Relaxed structures: MnCo2Ge

The amount of Cr in MnCo2Ge was varied, by putting it in place of one Mn atom in cells of 32 and 16 atoms. In each cell the atoms and the lattice relaxed.

Cr substituting for Mn in MnCo2Ge (Fm-3m), 12.5% Cr, spin-polarized, relaxed in PBEsol (VASP):
{"group": "Fm-3m", "cell": {"a": 11.308}, "sites": [["Co", "32f", 0.1248, 0.1248, 0.1248], ["Co", "32f", 0.1249, 0.1249, 0.3751], ["Cr", "4a", 0, 0, 0], ["Ge", "8c", 0.25, 0.25, 0.25], ["Ge", "24e", 0, 0, 0.2496], ["Mn", "4b", 0, 0, 0.5], ["Mn", "24d", 0, 0.25, 0.25]]}

Cr substituting for Mn in MnCo2Ge (Fm-3m), 12.5% Cr, spin-polarized, relaxed in LDA (our DFT code):
{"group": "Fm-3m", "cell": {"a": 11.193}, "sites": [["Co", "32f", 0.1249, 0.1249, 0.3751], ["Co", "32f", 0.1249, 0.1249, 0.1249], ["Cr", "4a", 0, 0, 0], ["Ge", "8c", 0.25, 0.25, 0.25], ["Ge", "24e", 0, 0, 0.2496], ["Mn", "4b", 0, 0, 0.5], ["Mn", "24d", 0, 0.25, 0.25]]}

Cr substituting for Mn in MnCo2Ge (Fm-3m), 12.5% Cr, spin-polarized, relaxed in r2SCAN (our DFT code):
{"group": "Fm-3m", "cell": {"a": 11.372}, "sites": [["Co", "32f", 0.1244, 0.1244, 0.1244], ["Co", "32f", 0.125, 0.125, 0.375], ["Cr", "4a", 0, 0, 0], ["Ge", "8c", 0.25, 0.25, 0.25], ["Ge", "24e", 0, 0, 0.2497], ["Mn", "4b", 0, 0, 0.5], ["Mn", "24d", 0, 0.25, 0.25]]}

Cr substituting for Mn in MnCo2Ge (Fm-3m), 25% Cr, spin-polarized, relaxed in PBEsol (VASP):
{"group": "Pm-3m", "cell": {"a": 5.655}, "sites": [["Co", "8g", 0.2497, 0.2497, 0.2497], ["Cr", "1a", 0, 0, 0], ["Ge", "1b", 0.5, 0.5, 0.5], ["Ge", "3d", 0, 0, 0.5], ["Mn", "3c", 0, 0.5, 0.5]]}

Cr substituting for Mn in MnCo2Ge (Fm-3m), 25% Cr, spin-polarized, relaxed in LDA (our DFT code):
{"group": "Pm-3m", "cell": {"a": 5.597}, "sites": [["Co", "8g", 0.2498, 0.2498, 0.2498], ["Cr", "1a", 0, 0, 0], ["Ge", "1b", 0.5, 0.5, 0.5], ["Ge", "3d", 0, 0, 0.5], ["Mn", "3c", 0, 0.5, 0.5]]}

Cr substituting for Mn in MnCo2Ge (Fm-3m), 25% Cr, spin-polarized, relaxed in r2SCAN (our DFT code):
{"group": "Pm-3m", "cell": {"a": 5.686}, "sites": [["Co", "8g", 0.249, 0.249, 0.249], ["Cr", "1a", 0, 0, 0], ["Ge", "1b", 0.5, 0.5, 0.5], ["Ge", "3d", 0, 0, 0.5], ["Mn", "3c", 0, 0.5, 0.5]]}

Cr substituting for Mn in MnCo2Ge (Fm-3m), 25% Cr, spin-polarized, relaxed in MS-PBEl (VASP):
{"group": "Pm-3m", "cell": {"a": 5.686}, "sites": [["Co", "8g", 0.2492, 0.2492, 0.2492], ["Cr", "1a", 0, 0, 0], ["Ge", "1b", 0.5, 0.5, 0.5], ["Ge", "3d", 0, 0, 0.5], ["Mn", "3c", 0, 0.5, 0.5]]}
